Relaxed structures: CuCrO2

In CuCrO2, every Cu atom was replaced by Li, K, Ag or Au. Each began in the structure of CuCrO2, and the atoms and the lattice relaxed within its symmetry.

CuCrO2 (Cmcm), spin-polarized, relaxed in SOGGA (VASP):
{"group": "Cmcm", "cell": {"a": 2.948, "b": 4.888, "c": 11.531}, "sites": [["Cr", "4a", 0, 0, 0], ["Cu", "4c", 0, 0.3422, 0.25], ["O", "8f", 0, 0.3407, 0.0906]]}

LiCrO2 (Cmcm), spin-polarized, unstable to distortion according to a learned potential, relaxed in PBEsol (our DFT code):
{"group": "Cmcm", "cell": {"a": 2.899, "b": 4.83, "c": 9.909}, "sites": [["Cr", "4a", 0, 0, 0], ["Li", "4c", 0, 0.3355, 0.75], ["O", "8f", 0, 0.34, 0.1115]]}

KCrO2 (Cmcm), spin-polarized, relaxed in PBEsol (our DFT code):
{"group": "Cmcm", "cell": {"a": 3.044, "b": 5.196, "c": 11.777}, "sites": [["Cr", "4a", 0, 0, 0], ["K", "4c", 0, 0.3296, 0.75], ["O", "8f", 0, 0.3358, 0.086]]}

KCrO2 (Cmcm), spin-polarized, relaxed in r2SCAN (our DFT code):
{"group": "Cmcm", "cell": {"a": 3.054, "b": 5.25, "c": 11.906}, "sites": [["Cr", "4a", 0, 0, 0], ["K", "4c", 0, 0.3314, 0.75], ["O", "8f", 0, 0.3345, 0.0857]]}

KCrO2 (Cmcm), spin-polarized, relaxed in HSE06 (our DFT code):
{"group": "Cmcm", "cell": {"a": 3.052, "b": 5.255, "c": 11.917}, "sites": [["Cr", "4a", 0, 0, 0], ["K", "4c", 0, 0.3318, 0.75], ["O", "8f", 0, 0.3343, 0.0851]]}

AgCrO2 (Cmcm), spin-polarized, relaxed in PBEsol (our DFT code):
{"group": "Cmcm", "cell": {"a": 2.962, "b": 4.974, "c": 12.496}, "sites": [["Ag", "4c", 0, 0.3413, 0.25], ["Cr", "4a", 0, 0, 0], ["O", "8f", 0, 0.3385, 0.0818]]}

AuCrO2 (Cmcm), spin-polarized, relaxed in SOGGA (VASP):
{"group": "Cmcm", "cell": {"a": 2.969, "b": 4.985, "c": 12.396}, "sites": [["Au", "4c", 0, 0.3404, 0.25], ["Cr", "4a", 0, 0, 0], ["O", "8f", 0, 0.3387, 0.0821]]}
